Cu3ZnAl2 (Immm)

This crystal was modelled from Cu3ZnAl2 (Imma) by rearranging the Al and Zn atoms into a pattern of space group Immm.

The geometry is from r2SCAN (VASP, 500 eV cutoff) under symmetry constraints.

Computing times, on virtual CPUs of a shared Intel Xeon server
Method | k-points | One run
r2SCAN (VASP) | 8×8×8 | not given
r2SCAN (GPAW) | 8×8×8 | 26 min on 8 CPUs
SCAN+rVV10 (VASP) | 8×8×8 | not given
One run is the wall time to compute the 12-atom cell from scratch, at fixed geometry with those k-points, plus any analysis of its bands, orbitals and charges, which differs between methods.

The density of states is a broadened average over interpolated bands, and can be 20% or more from the value at the Fermi level itself. The k-mesh alone can make changes of about 3% in the density of states, so its trend here is hardly resolved.

Orthorhombic, Immm (No. 71), with a = 4.130 Å, b = 5.962 Å, c = 12.386 Å
Al 4j (1/2, 0, 0.1681), 2a (0, 0, 0), 2d (0, 1/2, 0)
Zn 4i (0, 0, 0.3336)
Cu 8l (0, 0.249, 0.1658), 4h (1/2, 0.248, 0)

Method | Formation energy (eV/atom) | Volume per atom (Å³) | Density of states within 0.4 eV of E_F (states/eV per atom)
r2SCAN | −0.187 | 12.71 | 0.17

It has no band gap in r2SCAN. The machine-learned potential SevenNet-l3i5 has no result, as it relaxes the crystal to another structure.